Cd3HgSTe3 (P3m1)

The starting structure is that of CdTe (P6_3mc), with 1/4 of the Cd replaced by Hg and 1/4 of the Te replaced by S in one ordered arrangement.

The geometry is from PBEsol (VASP, 500 eV cutoff) under symmetry constraints. Values from the machine-learned potential PET-OMat-S follow a separate relaxation.

Computing times, on virtual CPUs of a shared server
Method | k-points | One run
PBEsol (VASP) | 9×9×3 | 4.9 min on 1 CPU
MS2 (VASP) | 9×9×3 | 30 min on 2 CPUs
PET-OMat-S | n/a | under 1 s on 1 CPU
One run is the wall time to compute the 8-atom cell from scratch, at fixed geometry with those k-points, plus any analysis of its bands, orbitals and charges, which differs between methods.

The formation energy's elemental references include the S8 molecule.

The crystal is trigonal (P3m1). Its primitive cell in JSON:
{"lattice_angstrom": [[4.4838, 0.0, 0.0], [-2.2419, 3.8831, 0.0], [0.0, 0.0, 14.6536]], "species": ["S", "Cd", "Cd", "Cd", "Te", "Te", "Te", "Hg"], "fractional": [[0.3333, 0.6667, 0.1909], [0.3333, 0.6667, 0.0183], [0.6667, 0.3333, 0.2316], [0.3333, 0.6667, 0.494], [0.6667, 0.3333, 0.4245], [0.3333, 0.6667, 0.6859], [0.6667, 0.3333, 0.9482], [0.6667, 0.3333, 0.7567]]}

Hg has 4 Te at 2.79 to 2.81 Å.

At 0 K, PET-OMat-S finds no imaginary vibration in a supercell of 32 atoms.

Formation energy (eV/atom): PBEsol gives −0.341, PET-OMat-S gives −0.396
Volume per atom (Å³): PBEsol gives 31.89, PET-OMat-S gives 33.81
Bulk modulus (GPa): PET-OMat-S gives 37

It has no band gap in PBEsol.